Relaxed structures: Fe2CoMn3

Hydrostatic pressure was applied to Fe2CoMn3. The atoms and the lattice relaxed at each pressure.

Fe2CoMn3 (P2/m), spin-polarized, relaxed in PBEsol:
{"group": "P2/m", "cell": {"a": 4.231, "b": 2.423, "c": 5.961, "beta": 90.54}, "sites": [["Co", "1c", 0, 0, 0.5], ["Fe", "2m", 0.3346, 0, 0.8347], ["Mn", "1h", 0.5, 0.5, 0.5], ["Mn", "2n", 0.1676, 0.5, 0.1652]]}

Fe2CoMn3 (P2/m), at 4 GPa, spin-polarized, relaxed in PBEsol:
{"group": "P2/m", "cell": {"a": 4.212, "b": 2.411, "c": 5.933, "beta": 90.58}, "sites": [["Co", "1c", 0, 0, 0.5], ["Fe", "2m", 0.3344, 0, 0.8346], ["Mn", "1h", 0.5, 0.5, 0.5], ["Mn", "2n", 0.1676, 0.5, 0.1652]]}

Fe2CoMn3 (P2/m), at 8 GPa, spin-polarized, relaxed in PBEsol:
{"group": "P2/m", "cell": {"a": 4.194, "b": 2.4, "c": 5.906, "beta": 90.61}, "sites": [["Co", "1c", 0, 0, 0.5], ["Fe", "2m", 0.3342, 0, 0.8345], ["Mn", "1h", 0.5, 0.5, 0.5], ["Mn", "2n", 0.1676, 0.5, 0.1652]]}

Fe2CoMn3 (P2/m), at 12 GPa, spin-polarized, relaxed in PBEsol:
{"group": "P2/m", "cell": {"a": 4.179, "b": 2.39, "c": 5.883, "beta": 90.67}, "sites": [["Co", "1c", 0, 0, 0.5], ["Fe", "2m", 0.334, 0, 0.8344], ["Mn", "1h", 0.5, 0.5, 0.5], ["Mn", "2n", 0.1676, 0.5, 0.1653]]}
